Relaxed structures: Ca2AuN

In Ca2AuN, one N atom in 8 was replaced by C or O. All runs used one cell of 32 atoms, in which the atoms and the lattice relaxed.

C substituting for N in Ca2AuN (P21/m), 1 in 8, spin-polarized, relaxed in PBEsol (Quantum ESPRESSO):
32
Lattice="-7.0666 0.0024 4.868 -7.0666 0.0024 -4.868 -1.7635 -8.9853 4.868" pbc="T T T"
N -8.877 -5.498 -1.217
Ca -7.106 -3.881 -1.217
Au -10.621 -0.717 -1.217
Au -6.918 -0.742 -1.217
Au -3.417 -0.63 -1.217
Au -8.781 -8.29 1.217
Ca -12.367 -5.084 1.172
Ca -8.828 -5.112 1.218
N -10.593 -3.459 1.227
N -7.069 -3.457 1.208
N -3.526 -3.462 1.207
Ca -12.355 -1.862 1.221
Ca -8.84 -1.851 1.174
Ca -5.288 -1.865 1.213
Ca -5.3 -5.086 1.262
Ca -1.774 -1.854 1.26
Ca -14.264 -7.202 3.651
Ca -10.469 -7.205 3.651
Ca -7.031 -7.103 3.651
Ca -3.556 -7.076 3.651
C -12.361 -5.663 3.651
N -8.785 -5.513 3.651
N -5.298 -5.477 3.651
Ca -10.535 -3.865 3.651
Ca -7.08 -3.846 3.651
Ca -3.53 -3.848 3.651
Au -7.339 -0.73 3.651
Au -12.414 -8.223 6.038
Au -8.781 -8.29 6.085
Au -5.348 -8.225 6.132
Ca -8.828 -5.112 6.084
N -7.069 -3.457 6.094

O substituting for N in Ca2AuN (P21/m), 1 in 8, relaxed in PBEsol (Quantum ESPRESSO):
32
Lattice="-6.9941 0.0021 4.87 -6.9941 0.0021 -4.87 -1.7458 -8.9187 4.87" pbc="T T T"
N -8.69 -5.465 -1.217
Ca -6.985 -3.826 -1.218
Au -10.47 -0.721 -1.218
Au -6.999 -0.728 -1.218
Au -3.49 -0.72 -1.218
Au -8.731 -8.191 1.217
Ca -12.238 -5.082 1.189
Ca -8.741 -5.092 1.218
Ca -5.244 -5.084 1.246
N -10.502 -3.466 1.239
N -6.979 -3.476 1.198
N -3.508 -3.469 1.196
Ca -12.243 -1.833 1.202
Ca -8.736 -1.846 1.209
Ca -5.249 -1.835 1.233
Ca -1.741 -1.848 1.226
Ca -14 -7.096 3.653
Ca -10.479 -7.089 3.653
Ca -6.999 -7.073 3.652
Ca -3.491 -7.069 3.653
N -8.794 -5.465 3.653
O -12.238 -5.431 3.653
N -5.244 -5.442 3.653
Ca -10.496 -3.82 3.653
Ca -7.009 -3.826 3.653
Ca -3.482 -3.824 3.652
Au -7.046 -0.726 3.653
Au -12.232 -8.167 6.087
Au -8.731 -8.191 6.088
Au -5.238 -8.169 6.088
Ca -8.741 -5.092 6.087
N -6.979 -3.476 6.107

O substituting for N in Ca2AuN (P21/m), 1 in 8, relaxed in r2SCAN (VASP):
32
Lattice="-7.0953 0.0001 4.9161 -7.0953 0.0001 -4.9161 -1.7737 -9.0037 4.9161" pbc="T T T"
N -8.818 -5.521 -1.229
Ca -7.085 -3.873 -1.229
Au -7.07 -0.75 -1.229
Au -10.626 -0.745 -1.229
Au -3.547 -0.735 -1.229
Au -8.87 -8.261 1.229
Ca -12.417 -5.124 1.199
Ca -8.871 -5.133 1.229
N -7.084 -3.51 1.21
N -3.56 -3.499 1.207
Ca -12.423 -1.854 1.207
Ca -8.863 -1.864 1.214
Ca -1.768 -1.864 1.244
Ca -5.321 -5.124 1.259
N -10.655 -3.499 1.251
Ca -5.328 -1.854 1.251
Ca -14.205 -7.169 3.687
Ca -10.627 -7.166 3.687
Ca -7.101 -7.141 3.687
Ca -3.541 -7.14 3.687
O -12.414 -5.485 3.687
N -8.922 -5.523 3.687
N -5.32 -5.497 3.687
Ca -10.649 -3.868 3.687
Ca -7.115 -3.875 3.687
Ca -3.532 -3.872 3.687
Au -7.139 -0.75 3.687
Au -8.87 -8.261 6.145
Au -12.415 -8.228 6.139
Ca -8.871 -5.133 6.145
Au -5.319 -8.228 6.151
N -7.084 -3.51 6.164
